CsLiZrF6 (P312)

The starting structure is a calculated one from the Alexandria database (agm005072048).

VASP relaxed the cell in HSE06, with PBE PAW potentials (Li_sv, F, Zr_sv, Cs_sv), a 520 eV cutoff, Gaussian smearing of 0.02 eV, 25% exact exchange screened at 0.2 1/Å, and energies, forces and stresses corrected to twice the k-points along each axis by r2SCAN's change. That geometry also served for G0W0@r2SCAN (VASP). A copy was also relaxed with r2SCAN (VASP).

Computing times, on virtual CPUs of a shared Intel Xeon server
Method | k-points | One run
HSE06 (VASP) | 3×3×3 | 6.2 min on 6 CPUs
r2SCAN (VASP) | 5×5×4 | 4.8 min on 1 CPU
revTPSS (VASP) | 5×5×4 | 27 min on 1 CPU
DSH (VASP) | 3×3×2 | 3.4 min on 4 CPUs
G0W0@r2SCAN (VASP) | 3×3×2 | 14 min on 16 CPUs
evGW0@r2SCAN (VASP) | 3×3×2 | 6.9 min on 16 CPUs
G0W0+BSE (VASP) | 4×4×3 | 12 min on 16 CPUs
One run is the wall time to compute the 9-atom cell from scratch, at fixed geometry with those k-points, plus any analysis of its bands, orbitals and charges, which differs between methods. One run of DSH (VASP) leaves out the run for its permittivity. Semilocal runs correct the energies, forces and stresses of HSE06 (VASP) for a coarse k-mesh, and a single run's time leaves them out. The time of a method with +BSE in its name includes its semilocal bands and screening, but not the run whose gap it borrows.

The G0W0@r2SCAN gap is rough, as its basis and k-mesh aren't fully converged. The HSE06 k-mesh is coarse, which can put its gap about 0.05 eV off.

The crystal is trigonal (P312). Its primitive cell in extended XYZ format, in Å:
9
Lattice="-2.7527 4.7678 0 -2.7527 -4.7678 0 0 0 6.5167" pbc="T T T"
Li -2.753 -1.589 3.258
F -1.114 1.853 2.117
F -3.801 2.876 2.117
F -3.343 0.038 2.117
F -4.391 1.853 4.399
F -1.705 2.876 4.399
F -2.162 0.038 4.399
Zr -2.753 1.589 3.258
Cs 0 0 0

Property | HSE06 | G0W0@r2SCAN | r2SCAN
Band gap (eV) | 9.19 | 10.75 | 7.58
Formation energy (eV/atom) | −3.579 | n/a | −3.685
Volume per atom (Å³) | 19.01 | n/a | 18.47
Harmonic-mean hole mass (m_e) | 2.23 | n/a | 2.39

In HSE06 the valence edge is mainly F p. The self-consistent evGW0@r2SCAN in the program VASP gives a band gap of 11.07 eV. Excitons were added by the Bethe-Salpeter equation (G0W0+BSE, in VASP), on PBEsol bands moved rigidly to the gap of G0W0@r2SCAN. In tests, such excitons' binding energies lay up to 35% above those of published calculations. The ions are held still. In a polar crystal their screening weakens the real binding, at times severalfold if it is well under 1 eV. The equation's k-mesh and limited bands can put its refractive index 5% off, or 10% near the absorption edge. Too narrow a borrowed gap puts the excitons too low by as much, and an index too high. In G0W0+BSE, the lowest direct exciton's binding energy is 3.73 eV, the lowest bright exciton's energy is 7.90 eV and the mean refractive index at 589 nm is 1.46. The binding energy counts from the smallest direct gap, and that exciton is dark or weak.

At 0 K, the machine-learned potential PET-MAD-S 1.6 finds no imaginary vibration in a supercell of 72 atoms.